Relaxed structures: HfZr3N4

One point defect at a time was put into HfZr3N4: Zr-on-Hf antisite; C interstitial. The perfect cell has 32 atoms. Its lattice was held, and the atoms relaxed.

HfZr3N4 (I4/mmm), relaxed in PBE (VASP):
{"group": "I4/mmm", "cell": {"a": 4.582, "c": 9.159}, "sites": [["Hf", "2a", 0, 0, 0], ["N", "4c", 0, 0.5, 0], ["N", "4e", 0, 0, 0.2457], ["Zr", "2b", 0, 0, 0.5], ["Zr", "4d", 0, 0.5, 0.25]]}

A neutral Zr-on-Hf antisite in HfZr3N4 (I4/mmm), 32-atom cell, relaxed in PBE (VASP):
{"group": "I4/mmm", "cell": {"a": 6.48, "c": 18.318}, "sites": [["Hf", "2b", 0, 0, 0.5], ["Hf", "4d", 0, 0.5, 0.25], ["N", "4e", 0, 0, 0.125], ["N", "4e", 0, 0, 0.3771], ["N", "8f", 0.25, 0.25, 0.25], ["N", "8g", 0, 0.5, 0.1271], ["N", "8h", 0.246, 0.246, 0.5], ["Zr", "2a", 0, 0, 0], ["Zr", "4c", 0, 0.5, 0], ["Zr", "4e", 0, 0, 0.2501], ["Zr", "16m", 0.2492, 0.2492, 0.1248]]}

A neutral C interstitial in HfZr3N4 (I4/mmm), 32-atom cell, relaxed in PBE (VASP):
33
Lattice="4.5822 -4.5822 0 -4.5822 -4.5822 0 0 4.5822 -9.1589" pbc="T T T"
Zr -2.327 -2.216 -9.153
Zr 2.229 -2.223 -9.15
Hf -0.05 0.055 -9.155
N -0.056 2.372 -9.152
Hf -0.053 -4.495 -9.15
N -0.051 -2.224 -9.113
N -2.343 0.07 -9.134
N 2.233 0.079 -9.078
N -2.212 -2.121 -6.955
N -0.132 -0.044 -7.012
Zr -0.141 2.453 -6.953
N -0.103 -4.492 -6.893
Zr -2.317 0.054 -6.861
Zr -0.019 -2.248 -6.843
N 2.221 -2.163 -6.815
Zr 2.138 0.178 -6.739
N 0.796 1.528 -5.403
C -0.028 -6.83 -4.549
N -2.223 -4.667 -4.45
Zr -0.018 -4.532 -4.525
N 2.268 -4.544 -4.544
Hf 2.259 -2.266 -4.531
Hf -2.223 -2.181 -4.471
N -0.023 -2.25 -4.532
Zr -0.066 -0.043 -4.448
Zr -0.038 -6.811 -2.252
Zr -2.32 -4.536 -2.259
N -2.303 -2.24 -2.275
N 2.266 -2.242 -2.294
N -0.037 -4.541 -2.227
Zr 2.248 -4.523 -2.24
Zr -0.009 -2.27 -2.237
N -0.035 0.033 -2.2
